Ta2TiCrN4 (P3m1)

Ta2TiCrN4 was derived from Ta2NbVN4 (P3m1; itself made from TaN by substitution) by replacing V by Cr, then replacing Nb by Ti.

Method
Structure relaxed by PBE in the program GPAW. Relaxed separately: the machine-learned potential PET-OMat-S.

Computing times, on virtual CPUs of a shared server
Method | k-points | One run
PBE (GPAW) | 14×14×4 | 6.6 min on 8 CPUs
PET-OMat-S | n/a | under 1 s on 1 CPU
One run is the wall time to compute the 8-atom cell from scratch, at fixed geometry with those k-points, plus any analysis of its bands, orbitals and charges, which differs between methods.

The density of states is a broadened average over interpolated bands, and can be 20% or more from the value at the Fermi level itself. The spins were started parallel, and another order may lie lower.

Structure
data_Ta2TiCrN4
_symmetry_space_group_name_H-M 'P3m1'
_symmetry_Int_Tables_number 156
_cell_length_a 3.162
_cell_length_b 3.162
_cell_length_c 11.375
_cell_angle_alpha 90
_cell_angle_beta 90
_cell_angle_gamma 120
loop_
_atom_site_label
_atom_site_fract_x
_atom_site_fract_y
_atom_site_fract_z
N1 0 0 0.2017
N2 0.3333 0.6667 0.4416
N3 0 0 0.6625
N4 0.3333 0.6667 0.9267
Cr1 0 0 0.495
Ti1 0.3333 0.6667 0.2646
Ta1 0 0 0.0239
Ta2 0.3333 0.6667 0.7542

Properties
Property | PBE | PET-OMat-S
Formation energy (eV/atom) | −0.764 | −0.858
Spin moment per atom (μB) | 0.23 | n/a
Volume per atom (Å³) | 12.31 | 12.36
Bulk modulus (GPa) | n/a | 208
Density of states at E_F (states/eV per atom) | 0.54 | n/a

It has no band gap in PBE, and the states at the Fermi level are mainly Cr d and Ta d.

Stability
At 0 K, PET-OMat-S finds a vibration that is very soft or unstable.